Relaxed structures: ScIn3AlN5

Biaxial strain was applied to ScIn3AlN5 in the (001) plane. Positive strain is tensile. Indices refer to the conventional cell of the ordered crystal (Imm2). On the tetragonal axes of the simpler crystal in which Al and Sc aren't told apart, (001) is of the type {001}. The atoms and the rest of the lattice relaxed, so that the only stress is the imposed one.

ScIn3AlN5 (Imm2), relaxed in GAM (VASP):
{"group": "Imm2", "cell": {"a": 3.482, "b": 3.484, "c": 24.459}, "sites": [["Al", "2a", 0, 0, 0.9972], ["In", "2a", 0, 0, 0.1977], ["In", "2a", 0, 0, 0.5897], ["In", "2a", 0, 0, 0.8058], ["N", "2b", 0, 0.5, 0.1439], ["N", "2b", 0, 0.5, 0.3605], ["N", "2b", 0, 0.5, 0.5353], ["N", "2b", 0, 0.5, 0.7518], ["N", "2b", 0, 0.5, 0.9588], ["Sc", "2a", 0, 0, 0.4092]]}

ScIn3AlN5 (Imm2), relaxed in r2SCAN+SOC (our DFT code):
{"group": "Imm2", "cell": {"a": 3.433, "b": 3.435, "c": 24.086}, "sites": [["Al", "2a", 0, 0, 0.9978], ["In", "2a", 0, 0, 0.1977], ["In", "2a", 0, 0, 0.5901], ["In", "2a", 0, 0, 0.8052], ["N", "2b", 0, 0.5, 0.144], ["N", "2b", 0, 0.5, 0.3597], ["N", "2b", 0, 0.5, 0.536], ["N", "2b", 0, 0.5, 0.7515], ["N", "2b", 0, 0.5, 0.9591], ["Sc", "2a", 0, 0, 0.409]]}

ScIn3AlN5 (Imm2), +1% biaxial strain in the (001) plane, relaxed in HSE06 (our DFT code):
{"group": "Imm2", "cell": {"a": 3.464, "b": 3.465, "c": 23.639}, "sites": [["Al", "2a", 0, 0, 0.0022], ["In", "2a", 0, 0, 0.1946], ["In", "2a", 0, 0, 0.4102], ["In", "2a", 0, 0, 0.8024], ["N", "2b", 0, 0.5, 0.1401], ["N", "2b", 0, 0.5, 0.3562], ["N", "2b", 0, 0.5, 0.5408], ["N", "2b", 0, 0.5, 0.7486], ["N", "2b", 0, 0.5, 0.9642], ["Sc", "2a", 0, 0, 0.5907]]}

ScIn3AlN5 (Imm2), +1% biaxial strain in the (001) plane, relaxed in PBEsol (our DFT code):
{"group": "Imm2", "cell": {"a": 3.465, "b": 3.468, "c": 23.585}, "sites": [["Al", "2a", 0, 0, 0.9973], ["In", "2a", 0, 0, 0.1977], ["In", "2a", 0, 0, 0.5896], ["In", "2a", 0, 0, 0.8058], ["N", "2b", 0, 0.5, 0.1438], ["N", "2b", 0, 0.5, 0.3605], ["N", "2b", 0, 0.5, 0.5353], ["N", "2b", 0, 0.5, 0.7518], ["N", "2b", 0, 0.5, 0.9589], ["Sc", "2a", 0, 0, 0.4094]]}

ScIn3AlN5 (Imm2), +1% biaxial strain in the (001) plane, relaxed in r2SCAN (our DFT code):
{"group": "Imm2", "cell": {"a": 3.466, "b": 3.47, "c": 23.748}, "sites": [["Al", "2a", 0, 0, 0.9976], ["In", "2a", 0, 0, 0.1976], ["In", "2a", 0, 0, 0.5897], ["In", "2a", 0, 0, 0.8055], ["N", "2b", 0, 0.5, 0.1438], ["N", "2b", 0, 0.5, 0.3601], ["N", "2b", 0, 0.5, 0.5355], ["N", "2b", 0, 0.5, 0.7515], ["N", "2b", 0, 0.5, 0.9593], ["Sc", "2a", 0, 0, 0.4094]]}

ScIn3AlN5 (Imm2), +1% biaxial strain in the (001) plane, relaxed in GAM (VASP):
{"group": "Imm2", "cell": {"a": 3.517, "b": 3.519, "c": 24.142}, "sites": [["Al", "2a", 0, 0, 0.997], ["In", "2a", 0, 0, 0.1977], ["In", "2a", 0, 0, 0.5893], ["In", "2a", 0, 0, 0.8061], ["N", "2b", 0, 0.5, 0.1437], ["N", "2b", 0, 0.5, 0.361], ["N", "2b", 0, 0.5, 0.5348], ["N", "2b", 0, 0.5, 0.7519], ["N", "2b", 0, 0.5, 0.9589], ["Sc", "2a", 0, 0, 0.4096]]}

ScIn3AlN5 (Imm2), +1% biaxial strain in the (001) plane, relaxed in r2SCAN+SOC (our DFT code):
{"group": "Imm2", "cell": {"a": 3.466, "b": 3.47, "c": 23.742}, "sites": [["Al", "2a", 0, 0, 0.9976], ["In", "2a", 0, 0, 0.1976], ["In", "2a", 0, 0, 0.5897], ["In", "2a", 0, 0, 0.8055], ["N", "2b", 0, 0.5, 0.1438], ["N", "2b", 0, 0.5, 0.3601], ["N", "2b", 0, 0.5, 0.5355], ["N", "2b", 0, 0.5, 0.7515], ["N", "2b", 0, 0.5, 0.9593], ["Sc", "2a", 0, 0, 0.4094]]}

ScIn3AlN5 (Imm2), +2% biaxial strain in the (001) plane, relaxed in HSE06 (our DFT code):
{"group": "Imm2", "cell": {"a": 3.498, "b": 3.5, "c": 23.273}, "sites": [["Al", "2a", 0, 0, 0.0025], ["In", "2a", 0, 0, 0.1943], ["In", "2a", 0, 0, 0.4107], ["In", "2a", 0, 0, 0.8025], ["N", "2b", 0, 0.5, 0.1397], ["N", "2b", 0, 0.5, 0.3565], ["N", "2b", 0, 0.5, 0.5405], ["N", "2b", 0, 0.5, 0.7485], ["N", "2b", 0, 0.5, 0.9648], ["Sc", "2a", 0, 0, 0.5901]]}

ScIn3AlN5 (Imm2), +2% biaxial strain in the (001) plane, relaxed in PBEsol (our DFT code):
{"group": "Imm2", "cell": {"a": 3.499, "b": 3.502, "c": 23.207}, "sites": [["Al", "2a", 0, 0, 0.997], ["In", "2a", 0, 0, 0.1976], ["In", "2a", 0, 0, 0.5891], ["In", "2a", 0, 0, 0.8062], ["N", "2b", 0, 0.5, 0.1435], ["N", "2b", 0, 0.5, 0.361], ["N", "2b", 0, 0.5, 0.5347], ["N", "2b", 0, 0.5, 0.7519], ["N", "2b", 0, 0.5, 0.9592], ["Sc", "2a", 0, 0, 0.4099]]}

ScIn3AlN5 (Imm2), +2% biaxial strain in the (001) plane, relaxed in r2SCAN (our DFT code):
{"group": "Imm2", "cell": {"a": 3.5, "b": 3.504, "c": 23.381}, "sites": [["Al", "2a", 0, 0, 0.9974], ["In", "2a", 0, 0, 0.1975], ["In", "2a", 0, 0, 0.5892], ["In", "2a", 0, 0, 0.8058], ["N", "2b", 0, 0.5, 0.1435], ["N", "2b", 0, 0.5, 0.3606], ["N", "2b", 0, 0.5, 0.5349], ["N", "2b", 0, 0.5, 0.7516], ["N", "2b", 0, 0.5, 0.9596], ["Sc", "2a", 0, 0, 0.4099]]}

ScIn3AlN5 (Imm2), +2% biaxial strain in the (001) plane, relaxed in GAM (VASP):
{"group": "Imm2", "cell": {"a": 3.552, "b": 3.554, "c": 23.814}, "sites": [["Al", "2a", 0, 0, 0.9968], ["In", "2a", 0, 0, 0.1976], ["In", "2a", 0, 0, 0.5889], ["In", "2a", 0, 0, 0.8064], ["N", "2b", 0, 0.5, 0.1434], ["N", "2b", 0, 0.5, 0.3614], ["N", "2b", 0, 0.5, 0.5342], ["N", "2b", 0, 0.5, 0.752], ["N", "2b", 0, 0.5, 0.9592], ["Sc", "2a", 0, 0, 0.4101]]}

ScIn3AlN5 (Imm2), +2% biaxial strain in the (001) plane, relaxed in r2SCAN+SOC (our DFT code):
{"group": "Imm2", "cell": {"a": 3.5, "b": 3.504, "c": 23.375}, "sites": [["Al", "2a", 0, 0, 0.9974], ["In", "2a", 0, 0, 0.1975], ["In", "2a", 0, 0, 0.5892], ["In", "2a", 0, 0, 0.8058], ["N", "2b", 0, 0.5, 0.1435], ["N", "2b", 0, 0.5, 0.3606], ["N", "2b", 0, 0.5, 0.5349], ["N", "2b", 0, 0.5, 0.7516], ["N", "2b", 0, 0.5, 0.9596], ["Sc", "2a", 0, 0, 0.4099]]}

ScIn3AlN5 (Imm2), +3% biaxial strain in the (001) plane, relaxed in HSE06 (our DFT code):
{"group": "Imm2", "cell": {"a": 3.532, "b": 3.534, "c": 22.891}, "sites": [["Al", "2a", 0, 0, 0.0027], ["In", "2a", 0, 0, 0.194], ["In", "2a", 0, 0, 0.4112], ["In", "2a", 0, 0, 0.8026], ["N", "2b", 0, 0.5, 0.1391], ["N", "2b", 0, 0.5, 0.3568], ["N", "2b", 0, 0.5, 0.5402], ["N", "2b", 0, 0.5, 0.7484], ["N", "2b", 0, 0.5, 0.9655], ["Sc", "2a", 0, 0, 0.5895]]}

ScIn3AlN5 (Imm2), +3% biaxial strain in the (001) plane, relaxed in PBEsol (our DFT code):
{"group": "Imm2", "cell": {"a": 3.533, "b": 3.536, "c": 22.812}, "sites": [["Al", "2a", 0, 0, 0.9967], ["In", "2a", 0, 0, 0.1975], ["In", "2a", 0, 0, 0.5885], ["In", "2a", 0, 0, 0.8066], ["N", "2b", 0, 0.5, 0.1432], ["N", "2b", 0, 0.5, 0.3616], ["N", "2b", 0, 0.5, 0.5339], ["N", "2b", 0, 0.5, 0.752], ["N", "2b", 0, 0.5, 0.9595], ["Sc", "2a", 0, 0, 0.4105]]}

ScIn3AlN5 (Imm2), +3% biaxial strain in the (001) plane, relaxed in r2SCAN (our DFT code):
{"group": "Imm2", "cell": {"a": 3.534, "b": 3.539, "c": 22.998}, "sites": [["Al", "2a", 0, 0, 0.9972], ["In", "2a", 0, 0, 0.1974], ["In", "2a", 0, 0, 0.5886], ["In", "2a", 0, 0, 0.8061], ["N", "2b", 0, 0.5, 0.1432], ["N", "2b", 0, 0.5, 0.3611], ["N", "2b", 0, 0.5, 0.5342], ["N", "2b", 0, 0.5, 0.7517], ["N", "2b", 0, 0.5, 0.96], ["Sc", "2a", 0, 0, 0.4105]]}

ScIn3AlN5 (Imm2), +3% biaxial strain in the (001) plane, relaxed in GAM (VASP):
{"group": "Imm2", "cell": {"a": 3.587, "b": 3.589, "c": 23.473}, "sites": [["Al", "2a", 0, 0, 0.9965], ["In", "2a", 0, 0, 0.1976], ["In", "2a", 0, 0, 0.5884], ["In", "2a", 0, 0, 0.8068], ["N", "2b", 0, 0.5, 0.1431], ["N", "2b", 0, 0.5, 0.362], ["N", "2b", 0, 0.5, 0.5335], ["N", "2b", 0, 0.5, 0.7521], ["N", "2b", 0, 0.5, 0.9594], ["Sc", "2a", 0, 0, 0.4106]]}

ScIn3AlN5 (Imm2), +3% biaxial strain in the (001) plane, relaxed in r2SCAN+SOC (our DFT code):
{"group": "Imm2", "cell": {"a": 3.534, "b": 3.539, "c": 22.992}, "sites": [["Al", "2a", 0, 0, 0.9972], ["In", "2a", 0, 0, 0.1974], ["In", "2a", 0, 0, 0.5887], ["In", "2a", 0, 0, 0.8061], ["N", "2b", 0, 0.5, 0.1432], ["N", "2b", 0, 0.5, 0.3611], ["N", "2b", 0, 0.5, 0.5342], ["N", "2b", 0, 0.5, 0.7517], ["N", "2b", 0, 0.5, 0.96], ["Sc", "2a", 0, 0, 0.4105]]}

ScIn3AlN5 (Imm2), +3% biaxial strain in the (001) plane, other dimensions held, relaxed in HSE06 (our DFT code):
{"group": "Imm2", "cell": {"a": 3.532, "b": 3.534, "c": 23.996}, "sites": [["Al", "2a", 0, 0, 0.0022], ["In", "2a", 0, 0, 0.1948], ["In", "2a", 0, 0, 0.4099], ["In", "2a", 0, 0, 0.8023], ["N", "2b", 0, 0.5, 0.1402], ["N", "2b", 0, 0.5, 0.356], ["N", "2b", 0, 0.5, 0.5413], ["N", "2b", 0, 0.5, 0.7486], ["N", "2b", 0, 0.5, 0.9638], ["Sc", "2a", 0, 0, 0.5909]]}

ScIn3AlN5 (Imm2), +3% biaxial strain in the (001) plane, other dimensions held, relaxed in PBEsol (our DFT code):
{"group": "Imm2", "cell": {"a": 3.533, "b": 3.536, "c": 23.946}, "sites": [["Al", "2a", 0, 0, 0.9973], ["In", "2a", 0, 0, 0.1978], ["In", "2a", 0, 0, 0.5898], ["In", "2a", 0, 0, 0.8057], ["N", "2b", 0, 0.5, 0.1439], ["N", "2b", 0, 0.5, 0.3605], ["N", "2b", 0, 0.5, 0.5356], ["N", "2b", 0, 0.5, 0.7517], ["N", "2b", 0, 0.5, 0.9584], ["Sc", "2a", 0, 0, 0.4092]]}

ScIn3AlN5 (Imm2), +3% biaxial strain in the (001) plane, other dimensions held, relaxed in r2SCAN (our DFT code):
{"group": "Imm2", "cell": {"a": 3.534, "b": 3.539, "c": 24.089}, "sites": [["Al", "2a", 0, 0, 0.9976], ["In", "2a", 0, 0, 0.1976], ["In", "2a", 0, 0, 0.5899], ["In", "2a", 0, 0, 0.8054], ["N", "2b", 0, 0.5, 0.1439], ["N", "2b", 0, 0.5, 0.3601], ["N", "2b", 0, 0.5, 0.5358], ["N", "2b", 0, 0.5, 0.7515], ["N", "2b", 0, 0.5, 0.9589], ["Sc", "2a", 0, 0, 0.4092]]}

ScIn3AlN5 (Imm2), +3% biaxial strain in the (001) plane, other dimensions held, relaxed in GAM (VASP):
{"group": "Imm2", "cell": {"a": 3.587, "b": 3.589, "c": 24.457}, "sites": [["Al", "2a", 0, 0, 0.9969], ["In", "2a", 0, 0, 0.1978], ["In", "2a", 0, 0, 0.5895], ["In", "2a", 0, 0, 0.8061], ["N", "2b", 0, 0.5, 0.1438], ["N", "2b", 0, 0.5, 0.3611], ["N", "2b", 0, 0.5, 0.5349], ["N", "2b", 0, 0.5, 0.7519], ["N", "2b", 0, 0.5, 0.9584], ["Sc", "2a", 0, 0, 0.4095]]}

ScIn3AlN5 (Imm2), +3% biaxial strain in the (001) plane, other dimensions held, relaxed in r2SCAN+SOC (our DFT code):
{"group": "Imm2", "cell": {"a": 3.534, "b": 3.539, "c": 24.081}, "sites": [["Al", "2a", 0, 0, 0.9977], ["In", "2a", 0, 0, 0.1976], ["In", "2a", 0, 0, 0.5899], ["In", "2a", 0, 0, 0.8054], ["N", "2b", 0, 0.5, 0.1439], ["N", "2b", 0, 0.5, 0.3601], ["N", "2b", 0, 0.5, 0.5358], ["N", "2b", 0, 0.5, 0.7515], ["N", "2b", 0, 0.5, 0.9589], ["Sc", "2a", 0, 0, 0.4092]]}
